Relaxed structures: Ta5Nb3N6

In Ta5Nb3N6, every Nb atom was replaced by V, Zr or W. Each began in the structure of Ta5Nb3N6, and the atoms and the lattice relaxed within its symmetry.

Ta5Nb3N6 (C2/m), relaxed in r2SCAN (our DFT code):
{"group": "C2/m", "cell": {"a": 6.186, "b": 8.612, "c": 6.201, "beta": 90.12}, "sites": [["N", "4g", 0, 0.2483, 0], ["N", "4h", 0, 0.2498, 0.5], ["N", "4i", 0.2482, 0, 0.2485], ["Nb", "2b", 0, 0.5, 0], ["Nb", "2c", 0, 0, 0.5], ["Nb", "2d", 0, 0.5, 0.5], ["Ta", "2a", 0, 0, 0], ["Ta", "8j", 0.2495, 0.2394, 0.7493]]}

Ta5Nb3N6 (C2/m), relaxed in BEEF-vdW (VASP):
{"group": "C2/m", "cell": {"a": 6.214, "b": 8.664, "c": 6.232, "beta": 90.1}, "sites": [["N", "4g", 0, 0.2486, 0], ["N", "4h", 0, 0.2499, 0.5], ["N", "4i", 0.2485, 0, 0.2488], ["Nb", "2b", 0, 0.5, 0], ["Nb", "2c", 0, 0, 0.5], ["Nb", "2d", 0, 0.5, 0.5], ["Ta", "2a", 0, 0, 0], ["Ta", "8j", 0.2494, 0.242, 0.7491]]}

Ta5Nb3N6 (C2/m), relaxed in r2SCAN+SOC (our DFT code):
{"group": "C2/m", "cell": {"a": 6.187, "b": 8.61, "c": 6.198, "beta": 90.13}, "sites": [["N", "4g", 0, 0.2483, 0], ["N", "4h", 0, 0.2498, 0.5], ["N", "4i", 0.2482, 0, 0.2485], ["Nb", "2b", 0, 0.5, 0], ["Nb", "2c", 0, 0, 0.5], ["Nb", "2d", 0, 0.5, 0.5], ["Ta", "2a", 0, 0, 0], ["Ta", "8j", 0.2494, 0.2392, 0.7493]]}

Ta5Nb3N6 (C2/m), relaxed in HSE06 (our DFT code):
{"group": "C2/m", "cell": {"a": 6.164, "b": 8.562, "c": 6.18, "beta": 90.1}, "sites": [["N", "4g", 0, 0.2488, 0], ["N", "4h", 0, 0.2499, 0.5], ["N", "4i", 0.2487, 0, 0.249], ["Nb", "2b", 0, 0.5, 0], ["Nb", "2c", 0, 0, 0.5], ["Nb", "2d", 0, 0.5, 0.5], ["Ta", "2a", 0, 0, 0], ["Ta", "8j", 0.2497, 0.2392, 0.7491]]}

Ta5Nb3N6 (C2/m), relaxed in HSE12+SOC (our DFT code):
{"group": "C2/m", "cell": {"a": 6.161, "b": 8.546, "c": 6.171, "beta": 90.12}, "sites": [["N", "4g", 0, 0.2488, 0], ["N", "4h", 0, 0.2499, 0.5], ["N", "4i", 0.2488, 0, 0.249], ["Nb", "2b", 0, 0.5, 0], ["Nb", "2c", 0, 0, 0.5], ["Nb", "2d", 0, 0.5, 0.5], ["Ta", "2a", 0, 0, 0], ["Ta", "8j", 0.2498, 0.237, 0.7491]]}

Ta5V3N6 (C2/m), relaxed in PBEsol (our DFT code) (doubtful: two programs disagree under PBEsol):
{"group": "C2/m", "cell": {"a": 6.062, "b": 8.194, "c": 6.066, "beta": 90.01}, "sites": [["N", "4g", 0, 0.258, 0], ["N", "4h", 0, 0.2506, 0.5], ["N", "4i", 0.2443, 0.5, 0.7447], ["Ta", "2a", 0, 0, 0], ["Ta", "8j", 0.2498, 0.2595, 0.2541], ["V", "2b", 0, 0.5, 0], ["V", "2c", 0, 0, 0.5], ["V", "2d", 0, 0.5, 0.5]]}

Ta5V3N6 (C2/m), relaxed in BEEF-vdW (VASP):
{"group": "C2/m", "cell": {"a": 6.128, "b": 8.281, "c": 6.134, "beta": 90.06}, "sites": [["N", "4g", 0, 0.2575, 0], ["N", "4h", 0, 0.2506, 0.5], ["N", "4i", 0.2448, 0.5, 0.7452], ["Ta", "2a", 0, 0, 0], ["Ta", "8j", 0.2495, 0.2623, 0.2546], ["V", "2b", 0, 0.5, 0], ["V", "2c", 0, 0, 0.5], ["V", "2d", 0, 0.5, 0.5]]}

Ta5V3N6 (C2/m), relaxed in r2SCAN+SOC (our DFT code):
{"group": "C2/m", "cell": {"a": 6.093, "b": 8.205, "c": 6.099, "beta": 90.09}, "sites": [["N", "4g", 0, 0.2575, 0], ["N", "4h", 0, 0.2507, 0.5], ["N", "4i", 0.2451, 0.5, 0.7452], ["Ta", "2a", 0, 0, 0], ["Ta", "8j", 0.2494, 0.2657, 0.2545], ["V", "2b", 0, 0.5, 0], ["V", "2c", 0, 0, 0.5], ["V", "2d", 0, 0.5, 0.5]]}

Ta5V3N6 (C2/m), relaxed in HSE12+SOC (our DFT code):
{"group": "C2/m", "cell": {"a": 6.058, "b": 8.167, "c": 6.057, "beta": 90.26}, "sites": [["N", "4g", 0, 0.2574, 0], ["N", "4h", 0, 0.2502, 0.5], ["N", "4i", 0.2452, 0.5, 0.7435], ["Ta", "2a", 0, 0, 0], ["Ta", "8j", 0.2486, 0.2741, 0.2552], ["V", "2b", 0, 0.5, 0], ["V", "2c", 0, 0, 0.5], ["V", "2d", 0, 0.5, 0.5]]}

Zr3Ta5N6 (C2/m), relaxed in PBEsol (our DFT code):
{"group": "C2/m", "cell": {"a": 6.214, "b": 8.885, "c": 6.22, "beta": 90.66}, "sites": [["N", "4g", 0, 0.2456, 0], ["N", "4h", 0, 0.2498, 0.5], ["N", "4i", 0.2452, 0, 0.2454], ["Ta", "2a", 0, 0, 0], ["Ta", "8j", 0.2478, 0.2574, 0.7507], ["Zr", "2b", 0, 0.5, 0], ["Zr", "2c", 0, 0, 0.5], ["Zr", "2d", 0, 0.5, 0.5]]}

Zr3Ta5N6 (C2/m), relaxed in BEEF-vdW (VASP):
{"group": "C2/m", "cell": {"a": 6.289, "b": 8.964, "c": 6.288, "beta": 90.66}, "sites": [["N", "4g", 0, 0.2455, 0], ["N", "4h", 0, 0.2497, 0.5], ["N", "4i", 0.2448, 0, 0.2452], ["Ta", "2a", 0, 0, 0], ["Ta", "8j", 0.2469, 0.2538, 0.7512], ["Zr", "2b", 0, 0.5, 0], ["Zr", "2c", 0, 0, 0.5], ["Zr", "2d", 0, 0.5, 0.5]]}

Zr3Ta5N6 (C2/m), relaxed in r2SCAN+SOC (our DFT code):
{"group": "C2/m", "cell": {"a": 6.26, "b": 8.913, "c": 6.253, "beta": 90.69}, "sites": [["N", "4g", 0, 0.2451, 0], ["N", "4h", 0, 0.2495, 0.5], ["N", "4i", 0.2444, 0, 0.2448], ["Ta", "2a", 0, 0, 0], ["Ta", "8j", 0.2465, 0.2532, 0.7515], ["Zr", "2b", 0, 0.5, 0], ["Zr", "2c", 0, 0, 0.5], ["Zr", "2d", 0, 0.5, 0.5]]}

Zr3Ta5N6 (C2/m), relaxed in HSE12+SOC (our DFT code):
{"group": "C2/m", "cell": {"a": 6.239, "b": 8.846, "c": 6.228, "beta": 90.58}, "sites": [["N", "4g", 0, 0.2457, 0], ["N", "4h", 0, 0.2494, 0.5], ["N", "4i", 0.245, 0, 0.2452], ["Ta", "2a", 0, 0, 0], ["Ta", "8j", 0.2466, 0.253, 0.7517], ["Zr", "2b", 0, 0.5, 0], ["Zr", "2c", 0, 0, 0.5], ["Zr", "2d", 0, 0.5, 0.5]]}

Ta5W3N6 (C2/m), unstable to distortion according to a learned potential, relaxed in PBEsol (our DFT code):
{"group": "C2/m", "cell": {"a": 6.115, "b": 8.425, "c": 6.119, "beta": 90.08}, "sites": [["N", "4g", 0, 0.2512, 0], ["N", "4h", 0, 0.2499, 0.5], ["N", "4i", 0.2482, 0.5, 0.7484], ["Ta", "2a", 0, 0, 0], ["Ta", "8j", 0.2499, 0.2362, 0.7489], ["W", "2b", 0, 0.5, 0], ["W", "2c", 0, 0, 0.5], ["W", "2d", 0, 0.5, 0.5]]}

Ta5W3N6 (C2/m), unstable to distortion according to a learned potential, relaxed in BEEF-vdW (VASP):
{"group": "C2/m", "cell": {"a": 6.179, "b": 8.525, "c": 6.187, "beta": 90.12}, "sites": [["N", "4g", 0, 0.2508, 0], ["N", "4h", 0, 0.2499, 0.5], ["N", "4i", 0.2485, 0.5, 0.7489], ["Ta", "2a", 0, 0, 0], ["Ta", "8j", 0.2499, 0.2333, 0.7485], ["W", "2b", 0, 0.5, 0], ["W", "2c", 0, 0, 0.5], ["W", "2d", 0, 0.5, 0.5]]}

Ta5W3N6 (C2/m), unstable to distortion according to a learned potential, relaxed in r2SCAN+SOC (our DFT code):
{"group": "C2/m", "cell": {"a": 6.139, "b": 8.464, "c": 6.149, "beta": 90.15}, "sites": [["N", "4g", 0, 0.2508, 0], ["N", "4h", 0, 0.25, 0.5], ["N", "4i", 0.2485, 0.5, 0.7488], ["Ta", "2a", 0, 0, 0], ["Ta", "8j", 0.2499, 0.2314, 0.7482], ["W", "2b", 0, 0.5, 0], ["W", "2c", 0, 0, 0.5], ["W", "2d", 0, 0.5, 0.5]]}

Ta5W3N6 (C2/m), unstable to distortion according to a learned potential, relaxed in HSE06 (our DFT code):
{"group": "C2/m", "cell": {"a": 6.124, "b": 8.419, "c": 6.13, "beta": 90.13}, "sites": [["N", "4g", 0, 0.2508, 0], ["N", "4h", 0, 0.2499, 0.5], ["N", "4i", 0.2484, 0.5, 0.7484], ["Ta", "2a", 0, 0, 0], ["Ta", "8j", 0.2497, 0.2335, 0.7484], ["W", "2b", 0, 0.5, 0], ["W", "2c", 0, 0, 0.5], ["W", "2d", 0, 0.5, 0.5]]}

Ta5W3N6 (C2/m), unstable to distortion according to a learned potential, relaxed in HSE12+SOC (our DFT code):
{"group": "C2/m", "cell": {"a": 6.118, "b": 8.405, "c": 6.123, "beta": 90.16}, "sites": [["N", "4g", 0, 0.2506, 0], ["N", "4h", 0, 0.2499, 0.5], ["N", "4i", 0.2485, 0.5, 0.7485], ["Ta", "2a", 0, 0, 0], ["Ta", "8j", 0.2498, 0.2323, 0.7482], ["W", "2b", 0, 0.5, 0], ["W", "2c", 0, 0, 0.5], ["W", "2d", 0, 0.5, 0.5]]}

Zr3Ta5N6 (C2/m), held on the lattice of Ta5Nb3N6, relaxed in r2SCAN (our DFT code):
{"group": "C2/m", "cell": {"a": 6.187, "b": 8.612, "c": 6.2, "beta": 90.12}, "sites": [["N", "4g", 0, 0.2458, 0], ["N", "4h", 0, 0.2496, 0.5], ["N", "4i", 0.2448, 0, 0.2449], ["Ta", "2a", 0, 0, 0], ["Ta", "8j", 0.2472, 0.2491, 0.7511], ["Zr", "2b", 0, 0.5, 0], ["Zr", "2c", 0, 0, 0.5], ["Zr", "2d", 0, 0.5, 0.5]]}

Zr3Ta5N6 (C2/m), held on the lattice of Ta5Nb3N6, relaxed in PBEsol (our DFT code):
{"group": "C2/m", "cell": {"a": 6.142, "b": 8.586, "c": 6.169, "beta": 90.1}, "sites": [["N", "4g", 0, 0.2461, 0], ["N", "4h", 0, 0.2498, 0.5], ["N", "4i", 0.2453, 0, 0.2455], ["Ta", "2a", 0, 0, 0], ["Ta", "8j", 0.248, 0.2526, 0.7507], ["Zr", "2b", 0, 0.5, 0], ["Zr", "2c", 0, 0, 0.5], ["Zr", "2d", 0, 0.5, 0.5]]}

Zr3Ta5N6 (C2/m), held on the lattice of Ta5Nb3N6, relaxed in BEEF-vdW (VASP):
{"group": "C2/m", "cell": {"a": 6.214, "b": 8.666, "c": 6.232, "beta": 90.12}, "sites": [["N", "4g", 0, 0.2461, 0], ["N", "4h", 0, 0.2497, 0.5], ["N", "4i", 0.2451, 0, 0.2453], ["Ta", "2a", 0, 0, 0], ["Ta", "8j", 0.2475, 0.2496, 0.7509], ["Zr", "2b", 0, 0.5, 0], ["Zr", "2c", 0, 0, 0.5], ["Zr", "2d", 0, 0.5, 0.5]]}

Zr3Ta5N6 (C2/m), held on the lattice of Ta5Nb3N6, relaxed in r2SCAN+SOC (our DFT code):
{"group": "C2/m", "cell": {"a": 6.187, "b": 8.61, "c": 6.197, "beta": 90.13}, "sites": [["N", "4g", 0, 0.2458, 0], ["N", "4h", 0, 0.2496, 0.5], ["N", "4i", 0.2447, 0, 0.2449], ["Ta", "2a", 0, 0, 0], ["Ta", "8j", 0.2472, 0.249, 0.7511], ["Zr", "2b", 0, 0.5, 0], ["Zr", "2c", 0, 0, 0.5], ["Zr", "2d", 0, 0.5, 0.5]]}

Zr3Ta5N6 (C2/m), held on the lattice of Ta5Nb3N6, relaxed in HSE12+SOC (our DFT code):
{"group": "C2/m", "cell": {"a": 6.16, "b": 8.546, "c": 6.173, "beta": 90.12}, "sites": [["N", "4g", 0, 0.2463, 0], ["N", "4h", 0, 0.2495, 0.5], ["N", "4i", 0.2453, 0, 0.2453], ["Ta", "2a", 0, 0, 0], ["Ta", "8j", 0.2472, 0.2487, 0.7512], ["Zr", "2b", 0, 0.5, 0], ["Zr", "2c", 0, 0, 0.5], ["Zr", "2d", 0, 0.5, 0.5]]}
